Relaxed structures: Li2PdO2

The Li and Pd atoms of Li2PdO2 were arranged in different patterns on the sites that they share. All patterns used one cell of 10 atoms with 6 of these sites, and the atoms and the lattice relaxed.

Li2PdO2 (C2/m), relaxed in PBE:
{"group": "C2/m", "cell": {"a": 4.987, "b": 8.867, "c": 4.951, "beta": 105.19}, "sites": [["Li", "2a", 0, 0, 0], ["Li", "2d", 0, 0.5, 0.5], ["Li", "4h", 0, 0.2064, 0.5], ["O", "8j", 0.24, 0.1537, 0.248], ["Pd", "4g", 0, 0.3546, 0]]}

Li2PdO2 (C2/c), unstable to distortion according to a learned potential, relaxed in PBE:
{"group": "C2/c", "cell": {"a": 5.031, "b": 9.172, "c": 4.862, "beta": 104.46}, "sites": [["Li", "4e", 0, 0.0386, 0.25], ["Li", "4e", 0, 0.2603, 0.75], ["O", "8f", 0.2457, 0.0962, 0.0085], ["Pd", "4e", 0, 0.4077, 0.25]]}

Li2PdO2 (C2), relaxed in PBE:
{"group": "C2", "cell": {"a": 4.865, "b": 9.529, "c": 4.826, "beta": 104.95}, "sites": [["Li", "2a", 0, 0.0043, 0], ["Li", "2a", 0, 0.2955, 0], ["Li", "2a", 0, 0.721, 0], ["Li", "2b", 0, 0.8016, 0.5], ["O", "4c", 0.2337, 0.6526, 0.7558], ["O", "4c", 0.2418, 0.3568, 0.7497], ["Pd", "2b", 0, 0.1574, 0.5], ["Pd", "2b", 0, 0.5014, 0.5]]}
